Relaxed structures: GeSi4

In GeSi4, a fraction x of the Ge atoms was replaced by Sn. Every composition used one cell of 10 atoms with 2 of these sites, and the atoms and the lattice relaxed.

GeSi4 (C2), relaxed in PBEsol:
{"group": "C2", "cell": {"a": 12.241, "b": 5.475, "c": 8.656, "beta": 135.0}, "sites": [["Ge", "4c", 0.2, 0.8502, 0.299], ["Si", "2a", 0, 0.1089, 0], ["Si", "2b", 0, 0.8497, 0.5], ["Si", "4c", 0.096, 0.6, 0.3971], ["Si", "4c", 0.101, 0.35, 0.9001], ["Si", "4c", 0.1985, 0.0955, 0.801]]}

SnSi4 (C2), relaxed in PBEsol:
{"group": "C2", "cell": {"a": 12.58, "b": 5.651, "c": 8.898, "beta": 134.75}, "sites": [["Si", "2a", 0, 0.8554, 0], ["Si", "2b", 0, 0.1517, 0.5], ["Si", "4c", 0.0809, 0.4007, 0.7757], ["Si", "4c", 0.1057, 0.6501, 0.31], ["Si", "4c", 0.1925, 0.9208, 0.5802], ["Sn", "4c", 0.1993, 0.1498, 0.1045]]}
